Crystal record: PdIn2Cu3Sn2 (Pm)

This crystal was built from PdAg2Cu3Sn2 (Pm; itself made from Cu3Sn by substitution) by replacing Ag by In.

Method
We optimised the atoms and lattice with plane-wave PBE in VASP, keeping the symmetry. For comparison we relaxed it with the machine-learned potential PET-OMat-S.

Computing times, on virtual CPUs of a shared server
Method | k-points | One run
PBE (VASP) | 8×9×7 | 3 min on 8 CPUs
PET-OMat-S | n/a | under 1 s on 1 CPU
One run is the wall time to compute the 8-atom cell from scratch, at fixed geometry with those k-points, plus any analysis of its bands, orbitals and charges, which differs between methods.

The cell's proportions changed by 34% as it relaxed. A machine-learned potential finds that this structure, once disturbed, distorts and gains at least 38 meV per atom. The density of states is a broadened average over interpolated bands, and can be 20% or more from the value at the Fermi level itself.

Properties
Formation energy (eV/atom): PBE gives −0.031, PET-OMat-S gives −0.040
Volume per atom (Å³): PBE gives 19.36, PET-OMat-S gives 19.21
Density of states at E_F (states/eV per atom): PBE gives 0.33

It has no band gap in PBE.

Stability
At 0 K, PET-OMat-S finds it unstable against strain.

Structure
The crystal is monoclinic (Pm). Its primitive cell in extended XYZ format, in Å:
8
Lattice="0 -0.6748 5.1665 -4.3188 0 0 0 -7.0337 0.7187" pbc="T T T"
Cu 0 -2.902 4.793
Cu 0 -5.656 4.756
Cu -2.159 -4.908 0.97
Pd 0 -3.701 2.081
In -2.159 -0.77 3.933
In -2.159 -2.035 1.321
Sn -2.159 -4.29 3.701
Sn 0 -6.57 1.986